Relaxed structures: ZnGeN2

In ZnGeN2, a fraction x of the Ge atoms was replaced by Si. Every composition used one cell of 16 atoms with 4 of these sites, and the atoms and the lattice relaxed.

Zn4SiGe3N8 (P1), relaxed in PBEsol (VASP):
16
Lattice="5.3939 0.0064 -0.0006 0.0076 6.3703 -0.0034 -0.0005 -0.0028 5.1475" pbc="T T T"
Ge 3.118 2.365 0.003
N 0.355 0.696 1.75
N 3.072 2.471 1.862
N 0.522 4.068 2.023
N 3.223 5.5 2.019
Zn 2.214 0.802 2.576
Zn 4.965 2.373 2.576
Ge 2.294 3.987 2.576
Ge 4.994 5.598 2.568
N 2.362 3.896 4.434
N 5.08 5.739 4.434
N 2.085 0.899 4.606
N 4.904 2.223 4.61
Si 0.411 0.793 5.142
Zn 0.452 3.975 5.14
Zn 3.156 5.604 5.143

Zn4Si3GeN8 (P1), relaxed in PBEsol (VASP):
16
Lattice="5.2903 0.0059 0.0014 0.0069 6.2848 0.0039 0.0013 0.0031 5.0679" pbc="T T T"
Si 3.044 2.34 0.008
N 0.323 0.623 1.745
N 2.987 2.447 1.752
N 0.48 4.076 2.029
N 3.242 5.423 2.025
Zn 2.193 0.79 2.542
Zn 4.849 2.336 2.538
Ge 2.258 3.938 2.544
Si 4.911 5.526 2.535
N 5.013 5.672 4.284
N 2.347 3.79 4.396
N 2.079 0.961 4.568
N 4.726 2.19 4.573
Si 0.398 0.789 5.062
Zn 0.423 3.922 5.069
Zn 3.119 5.534 5.07
